SrCr2Si2O8 (P-3c1)

The starting structure is that of SrAl2Si2O8 (P-3c1), with Al replaced by Cr.

VASP relaxed the atoms and the lattice in PBE+U, with PBE PAW potentials (O, Si, Cr_pv, Sr_sv), a 520 eV cutoff, Gaussian smearing of 0.05 eV, U = 3.7 eV on Cr d and 5×5×2 k-points along the computed cell's own vectors. r2SCAN was run once at that geometry, with no U, from the same starting spins. Its potential for Cr has the 3p shell in the core. The spins are collinear and spin–orbit coupling is left out, so no moment has an orbital part. An atom's moment is the part within a sphere round it, so the atoms' moments needn't add up to the cell's. In a test, such moments on V to Ni lay typically 0.2 to 0.4 μB from measured ordered moments. In a test, a search of spin orders like the one below ended with antiparallel spins for three in four known antiferromagnets, and with parallel ones for seven in eight ferromagnets.

Computing times, on virtual CPUs of a shared Intel Xeon server
Method | k-points | Work | Runs | Total CPU time
PBE+U (VASP) | 5×5×2 | 1 cell of 26 atoms, relaxed | 6 | 2 h
r2SCAN (VASP) | 5×5×2 | 1 cell of 26 atoms, fixed geometry | 1 | 48 min
A total includes any relaxation, mostly from another method's geometry, and further runs for band edges, spin states, other properties or references, whose cells and meshes can differ.

A machine-learned potential finds that the relaxed structure, once disturbed, distorts and gains about 58 meV per atom or more. The PBE+U formation energy is against the pure elements, each relaxed by the same method but with no U on Cr. It includes the fitted corrections of Wang et al. (2021) that the Materials Project uses: −0.687 eV for each O and −1.999 eV for each Cr. In a test on known compounds, such values lay typically 0.05 eV per atom from measured enthalpies, and over 0.18 in one case of ten. It doesn't show whether the crystal is stable against other compounds.

Net spin moment of the 26-atom cell: PBE+U gives 0.00 μB, r2SCAN gives 0.00 μB
Formation energy: PBE+U gives −2.788 eV/atom
Volume: PBE+U gives 15.07 Å³ per atom

In PBE+U the state given has antiparallel spins that cancel, and a gap at the computed k-points. Its spins started with sizes of 4 μB on Cr. The crystal was first relaxed from a start with parallel spins, and two other patterns of signs were then tried at that geometry. The lower lay 2 meV per atom of Cr below the first state, so it was relaxed in its turn and is the one given. The first had parallel spins, with a net moment of 12.00 μB for this cell. So small a difference leaves the true order open. The relaxation kept the symmetry of the atoms and their starting spins. Any distortions of under 0.02 Å were then averaged out.

The crystal is trigonal (P-3c1). Its 26-atom cell in fractional coordinates:
a, b, c = 5.257, 5.257, 16.367 Å; α, β, γ = 90°, 90°, 120°
O 0.3333 0.6667 0.7299
O 0.6667 0.3333 0.7701
O 0.6667 0.3333 0.2701
O 0.3333 0.6667 0.2299
O 0.9854 0.5994 0.9037
O 0.4006 0.3859 0.9037
O 0.6141 0.0146 0.9037
O 0.0146 0.4006 0.0963
O 0.5994 0.6141 0.0963
O 0.3859 0.9854 0.0963
O 0.9854 0.3859 0.4037
O 0.6141 0.5994 0.4037
O 0.4006 0.0146 0.4037
O 0.0146 0.6141 0.5963
O 0.3859 0.4006 0.5963
O 0.5994 0.9854 0.5963
Si 0.6667 0.3333 0.8698
Si 0.3333 0.6667 0.1302
Si 0.6667 0.3333 0.3698
Si 0.3333 0.6667 0.6302
Cr 0.3333 0.6667 0.8446
Cr 0.6667 0.3333 0.1554
Cr 0.3333 0.6667 0.3446
Cr 0.6667 0.3333 0.6554
Sr 0 0 0
Sr 0 0 0.5

Spin moments in μB, in the same order of atoms:
PBE+U: −0.02 0.02 0.02 −0.02 0.00 0.00 0.00 0.00 0.00 0.00 0.00 0.00 0.00 0.00 0.00 0.00 0.00 0.00 0.00 0.00 2.88 −2.88 2.88 −2.88 0.00 0.00
r2SCAN: 0.00 0.00 0.00 0.00 0.01 0.01 0.01 −0.01 −0.01 −0.01 0.01 0.01 0.01 −0.01 −0.01 −0.01 0.00 0.00 0.00 0.00 2.80 −2.80 2.80 −2.80 0.00 0.00